Monoclinic BaSe6 from first principles

BaSe6 was derived from BaO6 (C2/c) by replacing O by Se.

Method
Structure relaxed by PBEsol in the program VASP. Also run on that structure: the hybrid HSE06 (VASP) and the hybrid HSE12s (VASP). Relaxed separately: SOGGA (VASP).

Computing times, on virtual CPUs of a shared Intel Xeon server
Method | k-points | One run
PBEsol (VASP) | 5×5×3 | 4.3 min on 2 CPUs
SOGGA (VASP) | 5×5×3 | 4.6 min on 2 CPUs
HSE06 (VASP) | 3×3×2 | 7.1 min on 16 CPUs
HSE12s (VASP) | 3×3×2 | 7.5 min on 16 CPUs
One run is the wall time to compute the 14-atom cell from scratch, at fixed geometry with those k-points, plus any analysis of its bands, orbitals and charges, which differs between methods.

A machine-learned potential finds that this structure, once disturbed, distorts and gains at least 32 meV per atom. HSE12s is a refit of the screened hybrid HSE06, with more exact exchange of half the range. SOGGA is a GGA for solids, which keeps the gradient expansion to second order. SOGGA typically makes a semiconductor's gap 1.2 eV too narrow. The density of states is a broadened average over interpolated bands, and can be 20% or more from the value at the Fermi level itself.

Structure
The crystal is monoclinic (C2/c). Its primitive cell in extended XYZ format, in Å:
14
Lattice="4.9126 -3.642 -0.652 4.9126 3.642 -0.652 -1.4193 0 10.7919" pbc="T T T"
Se 4.129 -0.555 9.183
Se 4.277 0.555 0.305
Se 3.567 -0.555 5.701
Se 4.839 0.555 3.787
Se 1.008 0 5.594
Se 7.398 0 3.894
Se 6.688 0 9.29
Se 1.718 0 0.198
Se 5.597 -1.988 6.614
Se 2.809 1.988 2.874
Se 2.099 -1.988 8.27
Se 6.307 1.988 1.218
Ba 4.558 -2.514 2.046
Ba 3.848 2.514 7.442

Properties
Property | Method and value
Band gap (eV) | PBEsol gives 0.08, HSE06 gives 0.45, HSE12s gives 0.40, SOGGA gives 0.00
Formation energy (eV/atom) | PBEsol gives −0.525, SOGGA gives −0.511
Volume per atom (Å³) | PBEsol gives 27.10, SOGGA gives 26.30
Density of states within 0.4 eV of E_F (states/eV per atom) | SOGGA gives 0.25

r2SCAN in the program VASP has no result, as its relaxation didn't settle in 14 steps. The machine-learned potential MACE-MPA-0 has no result, as it relaxes the crystal to another structure.